Trigonal CaBi2HfO6 from first principles

The starting structure is a calculated one from the Alexandria database (agm004954098).

The geometry is from r2SCAN (VASP, 520 eV cutoff) under symmetry constraints. Values from the hybrid HSE06 (VASP) and PBEsol (VASP) follow a separate relaxation.

Computing times, on virtual CPUs of a shared Intel Xeon server
Method | k-points | One run
r2SCAN (VASP) | 5×5×5 | not given
PBEsol (VASP) | 5×5×5 | not given
mBJ (VASP) | 5×5×5 | not given
TASK (GPAW) | 5×5×5 | 13 min on 2 CPUs
r2SCANh (VASP) | 3×3×3 | not given
HSE06 (VASP) | 3×3×3 | not given
One run is the wall time to compute the 10-atom cell from scratch, at fixed geometry with those k-points, plus any analysis of its bands, orbitals and charges, which differs between methods. Semilocal runs correct the energies, forces and stresses of HSE06 (VASP) for a coarse k-mesh, and a single run's time leaves them out.

Spin-orbit coupling is left out of the properties listed below, though the crystal holds Bi. A static permittivity above about 25 can be sensitive to the pseudopotential for Hf. Programs then differ by 10 to 40%, and two that agree can share an error. The HSE06 k-mesh is coarse, which can put its gap about 0.05 eV off.

Band gap (eV): r2SCAN gives 3.57, HSE06 gives 4.39, PBEsol gives 3.12
Formation energy (eV/atom): r2SCAN gives −2.477, HSE06 gives −2.309, PBEsol gives −2.364
Volume per atom (Å³): r2SCAN gives 14.90, HSE06 gives 15.07, PBEsol gives 14.63
Mean static permittivity: PBEsol gives 36.3
Bulk modulus (GPa): r2SCAN gives 83, PBEsol gives 98
Harmonic-mean electron mass (m_e): r2SCAN gives 0.871, PBEsol gives 1.000

In r2SCAN the gap is indirect; the valence edge is mainly O p; the conduction edge is mainly Bi p and O p.

At 0 K, PBEsol finds no imaginary vibration at the zone centre.

{"space_group": "R3 (No. 146, hexagonal axes)", "abc_angstrom": [5.902, 5.902, 14.813], "angles": [90, 90, 120], "sites": [["O", "9b", 0.0716, 0.3238, 0.1116], ["O", "9b", 0.0574, 0.6409, 0.2726], ["Ca", "3a", 0, 0, 0.999], ["Hf", "3a", 0, 0, 0.5045], ["Bi", "3a", 0, 0, 0.2172], ["Bi", "3a", 0, 0, 0.7153]]}

Ca has 6 O at 2.28 to 2.41 Å; Hf has 6 O at 2.03 to 2.16 Å; Bi has 6 O at 2.25 to 2.59 Å.